Computed properties of Al5P4Sb (I-4)

This crystal was derived from In5P4Sb (I-4; itself made from InP by substitution) by replacing In by Al.

PBEsol: plane-wave DFT (VASP), gave the structure
mBJ: DFT with a model potential (VASP), at the PBEsol geometry
MACE-MPA-0: machine-learned potential, relaxed for itself
PBE: plane-wave DFT (GPAW), at the PBEsol geometry

Computing times, on virtual CPUs of a shared server
Method | k-points | One run
PBEsol (VASP) | 5×5×5 | not given
PBE (GPAW) | 5×5×5 | 90 s on 2 CPUs
mBJ (VASP) | 5×5×5 | not given
MACE-MPA-0 | n/a | under 1 s on 1 CPU
One run is the wall time to compute the 10-atom cell from scratch, at fixed geometry with those k-points, plus any analysis of its bands, orbitals and charges, which differs between methods.

The formation energy's elemental references include orthorhombic P.

Property | Method and value
Band gap (eV) | PBEsol gives 1.27, mBJ gives 2.11, PBE gives 1.39
Formation energy (eV/atom) | PBEsol gives −0.456, MACE-MPA-0 gives −0.513
Volume per atom (Å³) | PBEsol gives 21.95, MACE-MPA-0 gives 22.20
Bulk modulus (GPa) | MACE-MPA-0 gives 88
Harmonic-mean hole mass (m_e) | PBEsol gives 0.33

In PBEsol the gap is indirect; the valence edge is mainly P p and Sb p; the conduction edge is mainly Al p and P s.

At 0 K, MACE-MPA-0 finds no imaginary vibration in a supercell of 80 atoms.

The crystal is tetragonal (I-4). Its primitive cell in fractional coordinates:
a, b, c = 6.856, 6.856, 6.856 Å; α, β, γ = 99.62°, 99.62°, 131.73°
P 0.6935 0.8997 0.5943
P 0.3054 0.0991 0.4057
P 0.9009 0.3065 0.2062
P 0.1003 0.6946 0.7938
Al 0.333 0.4391 0.3218
Al 0.9888 0.667 0.1061
Al 0.5609 0.8827 0.8939
Al 0.1173 0.0112 0.6782
Al 0.75 0.25 0.5
Sb 0.5 0.5 0